Relaxed structures: RuPt4

Films of RuPt4 with (001) faces were cut to different thicknesses. Each has the bulk's composition, and bare surfaces. Indices refer to the conventional cell of the ordered crystal (Immm). On the cubic axes of the simpler crystal in which Ru and Pt aren't told apart, (001) is of the type {110}. The in-plane lattice was held at the bulk's, and all atoms relaxed.

The (001) surface of RuPt4 (Immm), 6.9 Å film, relaxed in PBEsol (VASP):
5
Lattice="3.8714 0 0 0 2.7488 0 0 0 18.4496" pbc="T T F"
Pt 1.936 1.374 6.616
Pt 0 0 7.872
Ru 1.936 1.374 9.225
Pt 0 0 10.578
Pt 1.936 1.374 11.834

The (001) surface of RuPt4 (Immm), 13.8 Å film, relaxed in PBEsol (VASP):
10
Lattice="3.8714 0 0 0 2.7488 0 0 0 25.3387" pbc="T T F"
Pt 1.936 1.374 6.606
Pt 0 0 7.883
Ru 1.936 1.374 9.235
Pt 0 0 10.574
Pt 1.936 1.374 11.939
Pt 0 0 13.4
Pt 1.936 1.374 14.765
Ru 0 0 16.103
Pt 1.936 1.374 17.456
Pt 0 0 18.732

The (001) surface of RuPt4 (Immm), 20.7 Å film, relaxed in PBEsol (VASP):
15
Lattice="3.8714 0 0 0 2.7488 0 0 0 32.2277" pbc="T T F"
Pt 1.936 1.374 6.603
Pt 0 0 7.88
Ru 1.936 1.374 9.233
Pt 0 0 10.567
Pt 1.936 1.374 11.94
Pt 0 0 13.392
Pt 1.936 1.374 14.776
Ru 0 0 16.114
Pt 1.936 1.374 17.452
Pt 0 0 18.835
Pt 1.936 1.374 20.288
Pt 0 0 21.661
Ru 1.936 1.374 22.995
Pt 0 0 24.348
Pt 1.936 1.374 25.625
